CoVSi2 (P21)

CoVSi2 was built from MnVSi2 (P21; itself made from CrSi by substitution) by replacing Mn by Co.

How was it computed?
PBEsol: plane-wave DFT (VASP), gave the structure
MACE-MPA-0: machine-learned potential, relaxed for itself

Computing times, on virtual CPUs of a shared server
Method | k-points | One run
PBEsol (VASP) | 9×9×9 | 2.1 min on 4 CPUs
r2SCAN (VASP) | 9×9×9 | 5.1 min on 8 CPUs
MACE-MPA-0 | n/a | under 1 s on 1 CPU
One run is the wall time to compute the 8-atom cell from scratch, at fixed geometry with those k-points, plus any analysis of its bands, orbitals and charges, which differs between methods.

The properties listed below are for a state with no moment on Co.

Where are the atoms?
The crystal is monoclinic (P21). Its primitive cell in POSCAR format:
CoVSi2
1.0
4.6056 0 0.0407
0 4.4738 0
0.0408 0 4.5908
Si V Co
4 2 2
Direct
0.1024 0.8467 0.6395
0.4181 0.6527 0.1664
0.8976 0.3467 0.3605
0.5819 0.1527 0.8336
0.0941 0.3625 0.8749
0.9059 0.8625 0.1251
0.3912 0.1381 0.3587
0.6088 0.6381 0.6413

What does the calculation predict?
Property | PBEsol | MACE-MPA-0
Formation energy (eV/atom) | −0.542 | −0.471
Volume per atom (Å³) | 11.82 | 12.00
Bulk modulus (GPa) | n/a | 190

It has no band gap in PBEsol.

What is known of its stability?
At 0 K, MACE-MPA-0 finds no imaginary vibration in a supercell of 64 atoms.